Ba2La2AsP (Imma)

Ba2La2AsP was built from BaScAs (P4/nmm) by replacing 50% of the As by P in an ordered pattern, then replacing Sc by La.

r2SCAN: meta-GGA DFT, gave the structure
HSE06: hybrid DFT, relaxed for itself
PBEsol: plane-wave DFT, relaxed for itself
PET-OMAD-S: machine-learned potential, relaxed for itself

Computing times, on virtual CPUs of a shared Intel Xeon server
Method | k-points | One run
r2SCAN | 6×6×6 | 2 min on 2 CPUs
PBEsol | 6×6×6 | 2 min on 2 CPUs
r2SCAN+rVV10 | 6×6×6 | 88 s on 2 CPUs
HSE03 | 6×6×6 | 2.2 min on 16 CPUs
HSE06 | 6×6×6 | 2.4 min on 16 CPUs
PET-OMAD-S | n/a | under 1 s on 1 CPU
One run is the wall time to compute the 12-atom cell from scratch, at fixed geometry with those k-points, plus any analysis of its bands, orbitals and charges, which differs between methods.

The cell's proportions changed by 26% as it relaxed. The formation energy's elemental references include orthorhombic P. HSE06 tends to make a metal's bands too wide and its moments too large, so a GGA is often nearer to measurement. The density of states is a broadened average over interpolated bands, and can be 20% or more from the value at the Fermi level itself.

{"space_group": "Imma (No. 74)", "abc_angstrom": [6.593, 6.597, 18.025], "angles": [90, 90, 90], "sites": [["La", "8f", 0.2572, 0, 0], ["P", "4e", 0, 0.25, 0.6249], ["As", "4e", 0, 0.25, 0.1267], ["Ba", "4e", 0, 0.75, 0.1798], ["Ba", "4e", 0, 0.25, 0.3208]]}

Property | r2SCAN | HSE06 | PBEsol | PET-OMAD-S
Formation energy (eV/atom) | −1.029 | −0.953 | −0.879 | −0.899
Volume per atom (Å³) | 32.67 | 32.87 | 30.67 | 30.97
Bulk modulus (GPa) | n/a | n/a | n/a | 36
Density of states within 0.4 eV of E_F (states/eV per atom) | 0.86 | 0.65 | 1.03 | n/a
Highest phonon at Γ (cm⁻¹) | 187 | n/a | 197 | 195

It has no band gap in r2SCAN. It has none in HSE03 or HSE06 either.

At 0 K, r2SCAN finds it unstable, with imaginary vibration at the zone centre (down to 56i cm⁻¹).